Relaxed structures: GeC

A uniaxial stress strained GeC along [111]. Positive strain is tensile. The atoms and the rest of the lattice relaxed, so that the only stress is the imposed one.

GeC (F-43m), +1.2% uniaxial strain along [111], relaxed in PBE:
{"group": "R3m", "cell": {"a": 3.254, "c": 8.076}, "sites": [["C", "3a", 0, 0, 0.2496], ["Ge", "3a", 0, 0, 0.0004]]}

GeC (F-43m), +2.4% uniaxial strain along [111], relaxed in PBE:
{"group": "R3m", "cell": {"a": 3.251, "c": 8.171}, "sites": [["C", "3a", 0, 0, 0.2493], ["Ge", "3a", 0, 0, 0.0007]]}

GeC (F-43m), +3.6% uniaxial strain along [111], relaxed in PBE:
{"group": "R3m", "cell": {"a": 3.248, "c": 8.267}, "sites": [["C", "3a", 0, 0, 0.2491], ["Ge", "3a", 0, 0, 0.0009]]}

GeC (F-43m), +3.6% uniaxial strain along [111], other dimensions held, relaxed in PBE:
{"group": "R3m", "cell": {"a": 3.258, "c": 8.267}, "sites": [["C", "3a", 0, 0, 0.2492], ["Ge", "3a", 0, 0, 0.0008]]}
